IrNi5CuAg (Immm)

IrNi5CuAg was modelled from IrNi5Cu2 (Immm) by replacing 50% of the Cu by Au in an ordered pattern, then replacing Au by Ag.

The geometry is from PBEsol (VASP, 500 eV cutoff) under symmetry constraints. Single-point runs followed with r2SCAN (VASP). Values from the machine-learned potential MACE-MPA-0 follow a separate relaxation.

Computing times, on virtual CPUs of a shared Intel Xeon server
Method | k-points | One run
PBEsol (VASP) | 10×10×10 | 3.6 min on 8 CPUs
r2SCAN (VASP) | 10×10×10 | 12 min on 16 CPUs
MACE-MPA-0 | n/a | under 1 s on 1 CPU
One run is the wall time to compute the 8-atom cell from scratch, at fixed geometry with those k-points, plus any analysis of its bands, orbitals and charges, which differs between methods.

The density of states is a broadened average over interpolated bands, and can be 20% or more from the value at the Fermi level itself. The spins were started parallel, and another order may lie lower.

The crystal is orthorhombic (Immm). Its primitive cell in extended XYZ format, in Å:
8
Lattice="-2.5408 2.611 3.5495 2.5408 -2.611 3.5495 2.5408 2.611 -3.5495" pbc="T T T"
Ni 0 0 0
Ni 1.27 1.306 1.775
Ni 1.27 1.306 -1.775
Ni -1.27 1.306 1.775
Ni 1.27 -1.306 1.775
Ag 0 0 3.549
Cu 0 2.611 0
Ir 2.541 0 0

Property | PBEsol | MACE-MPA-0 | r2SCAN
Formation energy (eV/atom) | 0.148 | 0.157 | n/a
Spin moment per atom (μB) | 0.16 | n/a | 0.49
Volume per atom (Å³) | 11.77 | 12.39 | n/a
Bulk modulus (GPa) | n/a | 191 | n/a
Density of states at E_F (states/eV per atom) | 1.50 | n/a | 0.97

It has no band gap in PBEsol, and the states at the Fermi level are mainly Ni d.

At 0 K, MACE-MPA-0 finds no imaginary vibration in a supercell of 64 atoms. In PBEsol it is unstable against its elements.